Relaxed structures: GaBSb2

Films of GaBSb2 with (11-20) faces were cut to different thicknesses. Each has the bulk's composition, and bare surfaces. Indices refer to the conventional cell of the ordered crystal (R3m). On the cubic axes of the simpler crystal in which B and Ga aren't told apart, (11-20) is of the type {110}. The in-plane lattice was held at the bulk's, and all atoms relaxed.

GaBSb2 (R3m), relaxed in PBEsol (GPAW):
{"group": "R3m", "cell": {"a": 3.987, "c": 19.965}, "sites": [["B", "3a", 0, 0, 0.1242], ["Ga", "3a", 0, 0, 0.6233], ["Sb", "3a", 0, 0, 0.0106], ["Sb", "3a", 0, 0, 0.4918]]}

The (11-20) surface of GaBSb2 (R3m), 4.0 Å film, relaxed in PBEsol (GPAW):
8
Lattice="7.0421 0.0027 0 -2.2606 6.5266 0 0 0 14.9972" pbc="T T F"
Sb -0.722 3.237 6.026
Sb 1.237 6.296 6.592
B 0.989 4.139 7.135
Ga 5.734 1.017 7.313
Ga 4.603 4.28 7.685
B 2.119 0.876 7.863
Sb 2.367 3.033 8.405
Sb -1.853 6.501 8.971

The (11-20) surface of GaBSb2 (R3m), 6.0 Å film, relaxed in PBEsol (GPAW):
12
Lattice="7.0421 0.0027 0 -2.2606 6.5266 0 0 0 16.9944" pbc="T T F"
Sb -0.847 3.57 6.142
Ga 5.845 1.108 6.791
Sb 1.276 6.279 6.977
B 0.746 4.151 7.63
B 2.264 0.802 8.497
Sb 2.433 2.985 8.497
Ga 4.946 3.692 8.497
Sb -1.972 6.372 8.497
B 0.746 4.151 9.364
Sb 1.276 6.279 10.017
Ga 5.845 1.108 10.203
Sb -0.847 3.57 10.852

The (11-20) surface of GaBSb2 (R3m), 8.0 Å film, relaxed in PBEsol (GPAW):
16
Lattice="7.0421 0.0027 0 -2.2606 6.5266 0 0 0 18.9916" pbc="T T F"
Sb -0.791 3.444 5.904
Sb 1.029 6.406 6.64
Ga 5.67 1.086 6.924
B 0.983 4.161 7.056
Ga 4.873 3.92 8.174
Sb 2.315 3.106 8.513
B 2.391 0.76 8.605
Sb -1.995 6.494 8.621
Sb -0.865 3.231 10.371
B 1.26 4.024 10.386
Sb 1.185 6.369 10.478
Ga 6.003 0.657 10.817
B 2.114 0.898 11.935
Ga 4.539 4.349 12.067
Sb 2.159 3.143 12.352
Sb 0.34 0.181 13.088
